Relaxed structures: InGa6As4Sb3

In InGa6As4Sb3, every As atom was replaced by N or P. Each began in the structure of InGa6As4Sb3, and the atoms and the lattice relaxed within its symmetry.

InGa6As4Sb3 (Cm), relaxed in r2SCAN+D3(BJ)-ATM:
{"group": "Cm", "cell": {"a": 13.872, "b": 4.174, "c": 12.488, "beta": 95.54}, "sites": [["As", "2a", 0.0335, 0, 0.3951], ["As", "2a", 0.1028, 0.5, 0.6726], ["As", "2a", 0.1723, 0, 0.9466], ["As", "2a", 0.4788, 0, 0.1113], ["Ga", "2a", 0.0106, 0, 0.0114], ["Ga", "2a", 0.0651, 0.5, 0.2936], ["Ga", "2a", 0.1336, 0, 0.5708], ["Ga", "2a", 0.2035, 0.5, 0.8466], ["Ga", "2a", 0.3634, 0.5, 0.4309], ["Ga", "2a", 0.4352, 0, 0.72], ["In", "2a", 0.2906, 0, 0.124], ["Sb", "2a", 0.2473, 0.5, 0.2542], ["Sb", "2a", 0.3202, 0, 0.5412], ["Sb", "2a", 0.3932, 0.5, 0.8318]]}

InGa6P4Sb3 (Cm), relaxed in r2SCAN+D3(BJ)-ATM:
{"group": "Cm", "cell": {"a": 13.606, "b": 4.075, "c": 12.204, "beta": 95.5}, "sites": [["Ga", "2a", 0.0148, 0, 0.0179], ["Ga", "2a", 0.0628, 0.5, 0.2956], ["Ga", "2a", 0.1296, 0, 0.5715], ["Ga", "2a", 0.1983, 0.5, 0.8455], ["Ga", "2a", 0.3669, 0.5, 0.4281], ["Ga", "2a", 0.4383, 0, 0.7212], ["In", "2a", 0.2934, 0, 0.1153], ["P", "2a", 0.034, 0, 0.396], ["P", "2a", 0.1015, 0.5, 0.6721], ["P", "2a", 0.1702, 0, 0.9443], ["P", "2a", 0.4811, 0, 0.1141], ["Sb", "2a", 0.2471, 0.5, 0.2503], ["Sb", "2a", 0.3194, 0, 0.5415], ["Sb", "2a", 0.3927, 0.5, 0.8366]]}
